Relaxed structures: In4Se3S

One point defect at a time was put into In4Se3S: S vacancy; Se vacancy (site 2 of 3); In interstitial. The perfect cell has 32 atoms. Its lattice was held, and the atoms relaxed.

A neutral Se vacancy (site 2 of 3) in In4Se3S (P3m1), 32-atom cell, relaxed in PBE+D3(BJ) (GPAW):
{"group": "P3m1", "cell": {"a": 7.965, "c": 16.56}, "sites": [["In", "1b", "1/3", "2/3", 0.6707], ["In", "1b", "1/3", "2/3", 0.8391], ["In", "1c", "2/3", "1/3", 0.1603], ["In", "1c", "2/3", "1/3", 0.3279], ["In", "3d", 0.1703, 0.3407, 0.3293], ["In", "3d", 0.1855, 0.371, 0.1585], ["In", "3d", 0.3327, 0.1663, 0.6735], ["In", "3d", 0.3331, 0.1665, 0.8423], ["S", "1c", "2/3", "1/3", 0.9092], ["S", "3d", 0.1682, 0.3364, 0.9096], ["Se", "1b", "1/3", "2/3", 0.4146], ["Se", "1c", "2/3", "1/3", 0.5947], ["Se", "3d", 0.1657, 0.3315, 0.5934], ["Se", "3d", 0.3287, 0.1643, 0.086], ["Se", "3d", 0.3327, 0.1663, 0.4067]]}

A neutral In interstitial in In4Se3S (P3m1), 32-atom cell, relaxed in PBE+D3(BJ) (GPAW):
{"group": "P3m1", "cell": {"a": 7.965, "c": 16.56}, "sites": [["In", "1a", 0, 0, 0.146], ["In", "1a", 0, 0, 0.3112], ["In", "1b", "1/3", "2/3", 0.5017], ["In", "1c", "2/3", "1/3", 0.6916], ["In", "1c", "2/3", "1/3", 0.8572], ["In", "3d", 0.1615, 0.323, 0.6784], ["In", "3d", 0.1651, 0.3303, 0.8459], ["In", "3d", 0.5012, 0.0025, 0.1571], ["In", "3d", 0.5049, 0.0097, 0.3242], ["S", "1a", 0, 0, 0.9148], ["S", "3d", 0.0067, 0.5034, 0.9143], ["Se", "1a", 0, 0, 0.5916], ["Se", "1c", "2/3", "1/3", 0.0773], ["Se", "1c", "2/3", "1/3", 0.4107], ["Se", "3d", 0.1614, 0.3228, 0.3991], ["Se", "3d", 0.1705, 0.341, 0.077], ["Se", "3d", 0.5053, 0.0106, 0.6036]]}
